Relaxed structures: PtCuAl4

In PtCuAl4, one Al atom in 16 was replaced by Cd, In or Sn. All runs used one cell of 24 atoms, in which the atoms and the lattice relaxed.

Cd substituting for Al in PtCuAl4 (I422), 1 in 16, relaxed in LDA (VASP):
24
Lattice="0.0514 6.0974 -4.941 -6.0974 -0.0514 4.941 6.0619 0.016 4.8984" pbc="T T T"
Pt 0.004 6.001 -2.457
Al 0.998 3.976 -1.249
Al -2.074 5.122 -1.247
Cu 0.047 6.079 -0.01
Al -2.09 0.917 1.222
Cd 0.862 2.186 1.219
Al 5.199 3.962 1.198
Al -1.082 4.13 1.219
Al -3.978 5.104 1.239
Al 2.131 5.138 1.217
Cu -3.031 3.001 2.449
Cu 3.11 3.067 2.428
Al -3.992 0.932 3.705
Al 2.065 0.943 3.675
Al -0.928 2.049 3.687
Al 5.119 2.087 3.66
Al 0.977 3.991 3.676
Al -2.074 5.122 3.686
Pt -2.953 3.044 4.896
Pt 3.034 3.03 4.885
Cu -0.004 6 4.909
Al -2.108 0.928 6.141
Al 0.995 2.017 6.139
Pt -0.018 -0.022 7.393

In substituting for Al in PtCuAl4 (I422), 1 in 16, relaxed in LDA (VASP):
24
Lattice="0.0561 6.1112 -4.9648 -6.1112 -0.0561 4.9648 6.0578 0.0027 4.9005" pbc="T T T"
Pt 0.013 6.033 -2.479
Al 1.001 3.995 -1.294
Al -2.06 5.119 -1.254
Cu 0.044 6.075 -0.022
Al -2.106 0.919 1.226
In 0.861 2.183 1.217
Al 5.182 3.976 1.185
Al -1.078 4.121 1.217
Al -3.977 5.105 1.245
Al 2.124 5.149 1.208
Cu 3.096 3.062 2.428
Cu -3.031 3 2.456
Al 5.107 2.086 3.645
Al -3.982 0.911 3.694
Al 2.077 0.914 3.705
Al -0.951 2.042 3.728
Al 0.96 3.994 3.69
Al -2.076 5.104 3.688
Pt -2.989 3.031 4.914
Pt 3.019 3.019 4.888
Cu -0.016 6.005 4.907
Al 0.961 2.029 6.15
Al -2.117 0.91 6.154
Pt -0.029 -0.029 7.412

Sn substituting for Al in PtCuAl4 (I422), 1 in 16, relaxed in LDA (VASP):
24
Lattice="0.0421 6.1069 -4.9762 -6.1069 -0.0421 4.9762 6.0595 -0.0052 4.9193" pbc="T T T"
Pt 0.001 6.05 -2.486
Al 0.994 3.998 -1.329
Al -2.058 5.112 -1.253
Cu 0.037 6.063 -0.019
Al -2.117 0.921 1.234
Sn 0.838 2.201 1.223
Al 5.162 3.979 1.194
Al -1.072 4.111 1.223
Al -3.978 5.103 1.245
Al 2.118 5.156 1.211
Cu 3.073 3.052 2.44
Cu -3.024 3.002 2.464
Pt 0.026 6.071 2.457
Al 5.1 2.077 3.631
Al -3.978 0.913 3.703
Al 2.084 0.91 3.719
Al 0.957 3.999 3.733
Al -2.073 5.097 3.698
Al -0.959 2.045 3.775
Pt -3.011 3.038 4.931
Pt 3.028 3.007 4.908
Cu -0.018 6.025 4.925
Al -2.106 0.911 6.176
Al 0.951 2.04 6.17
